SrHfNb2O8 (P-3m1)

This crystal was modelled from SrHfV2O8 (P-3m1) by replacing V by Nb.

r2SCAN: meta-GGA DFT (our DFT code), gave the structure
HSE06: hybrid DFT (VASP), at the r2SCAN geometry
PBEsol: plane-wave DFT (our DFT code), relaxed for itself

Computing times, on virtual CPUs of a shared AMD EPYC server
Method | k-points | One run
r2SCAN (our DFT code) | 6×6×4 | 41 s on 1 CPU
PBEsol (our DFT code) | 6×6×4 | 19 s on 1 CPU
r2SCAN+D3(BJ) (our DFT code) | 6×6×4 | 33 s on 1 CPU
TM (VASP) | 6×6×4 | not given
HSE06 (VASP) | 3×3×2 | not given
DD-r2SCANH (VASP) | 3×3×2 | not given
HSE06+BSE (VASP) | 5×5×3 | not given
PBEsol+DMFT (w2dynamics) | 6×6×6 | not given
One run is the wall time to compute the 12-atom cell from scratch, at fixed geometry with those k-points, plus any analysis of its bands, orbitals and charges, which differs between methods. One run of DD-r2SCANH (VASP) leaves out the run for its permittivity. The time of a method with +BSE in its name includes its semilocal bands and screening, but not the run whose gap it borrows. DMFT's k-points and times are for primitive cells, which can have fewer atoms, and one run covers its bands and all the iterations of its loop.

A machine-learned potential finds that this structure, once disturbed, distorts and gains at least 8 meV per atom.

The crystal is trigonal (P-3m1). Its primitive cell in fractional coordinates:
a, b, c = 5.878, 5.878, 6.805 Å; α, β, γ = 90°, 90°, 120°
O 0.3333 0.6667 0.969
O 0.6667 0.3333 0.031
O 0.1569 0.8431 0.3073
O 0.8431 0.1569 0.6927
O 0.1569 0.3137 0.3073
O 0.8431 0.6863 0.6927
O 0.6863 0.8431 0.3073
O 0.3137 0.1569 0.6927
Nb 0.3333 0.6667 0.2285
Nb 0.6667 0.3333 0.7715
Sr 0 0 0
Hf 0 0 0.5

Sr has 6 O at 2.63 Å; Hf has 6 O at 2.07 Å; Nb has 4 O at 1.77 to 1.88 Å.

Property | r2SCAN | HSE06 | PBEsol
Band gap (eV) | 4.81 | 5.85 | 4.28
Formation energy (eV/atom) | −3.146 | n/a | −2.939
Volume per atom (Å³) | 16.97 | n/a | 16.79
Bulk modulus (GPa) | n/a | n/a | 73
Harmonic-mean electron mass (m_e) | 1.000 | n/a | 0.964
Harmonic-mean hole mass (m_e) | 3.11 | n/a | 3.27

In r2SCAN the gap is indirect; the valence edge is mainly O p; the conduction edge is mainly Nb d and Hf d. The hybrid DD-r2SCANH in the program VASP disagrees on the band gap, giving 7.33 eV. Dynamical mean-field theory (PBEsol+DMFT in w2dynamics; U = 3.1 eV and J = 0.48 eV on Nb d; a static U of 8 eV on O p) describes the paramagnet at 600 K. Such results depend on U and J, and a gap is typically 0.6 eV off. The paramagnet is an insulator, whose states are 4% Nb d just below the gap and 66% just above. It has a gap of about 5.5 eV and no large unscreened d moment. Excitons were added by the Bethe-Salpeter equation (HSE06+BSE, in VASP), on PBEsol bands moved rigidly to the gap of HSE06. In tests, such excitons' binding energies lay up to 35% above those of published calculations. The ions are held still. In a polar crystal their screening weakens the real binding, at times severalfold if it is well under 1 eV. The equation's k-mesh and limited bands can put its refractive index 5% off, or 10% near the absorption edge. HSE06's gap is often 1 to 3 eV too narrow in a wide-gap crystal, and about 1 eV in a thin film, which puts the excitons too low by as much, and an index up to 15% too high. In HSE06+BSE, the lowest direct exciton's binding energy is 1.33 eV, the lowest bright exciton's energy is 4.63 eV and the mean refractive index at 589 nm is 1.98. The binding energy counts from the smallest direct gap, and that exciton is dark or weak.

At 0 K, r2SCAN finds it unstable, with imaginary vibration at the zone centre (down to 63i cm⁻¹).